Computed properties of VZn (P21/m)

VZn was built from VCu (P21/m) by replacing Cu by Zn.

PBEsol: plane-wave DFT, gave the structure
HSE06: hybrid DFT, relaxed for itself

Computing times, on virtual CPUs of a shared AMD EPYC server
Method | k-points | One run
PBEsol | 16×9×8 | 37 s on 1 CPU
HSE06 | 13×7×7 | 35 s on 4 CPUs
One run is the wall time to compute the 4-atom cell from scratch, at fixed geometry with those k-points, plus any analysis of its bands, orbitals and charges, which differs between methods.

The plasma energy is the unscreened one, from the bands' slopes on the Fermi surface, which was sampled on a fine grid of its own, and not on the k-mesh. It is not the plasmon's energy, which is shifted by transitions between bands. Among metals that have been measured, Drude fits to optical data mostly come within 10% of such values for simple and noble metals. They are up to about 40% lower for transition metals and their compounds, and lower still for strongly correlated ones. The mean over directions is a root mean square. The resistivity is only the part that phonons cause in a perfect, ordered crystal, by the Boltzmann equation with harmonic phonons and no thermal expansion. In tests, half of 74 compounds measured 1.1 to 2 times r2SCAN's value, or 1.2 to 2.1 times PBEsol's, in part from their defects. A quarter measured more, carbides often several times as much, and a few about a third less than was computed. The mean over directions is the inverse of the mean conductivity, and is near a polycrystal's value. HSE06 tends to make a metal's bands too wide and its moments too large, so a GGA is often nearer to measurement.

The crystal is monoclinic (P21/m). Its primitive cell in POSCAR format:
VZn
1.0
2.5785 0 0.0389
0 4.2431 0
-0.3078 0 4.7945
V Zn
2 2
Direct
0.071 0.25 0.364
0.929 0.75 0.636
0.5142 0.25 0.8554
0.4858 0.75 0.1446

Property | Method and value
Formation energy (eV/atom) | PBEsol gives 0.012, HSE06 gives 0.011
Volume per atom (Å³) | PBEsol gives 13.13, HSE06 gives 13.55
Resistivity from phonons at 300 K (mean over directions), in μΩ cm | PBEsol gives 32.9
Drude plasma energy (mean over directions), in eV | PBEsol gives 4.00

It has no band gap in PBEsol, and the states at the Fermi level are mainly V d. It has none in HSE06 either.

At 0 K, PBEsol finds no imaginary vibration in a supercell of 180 atoms.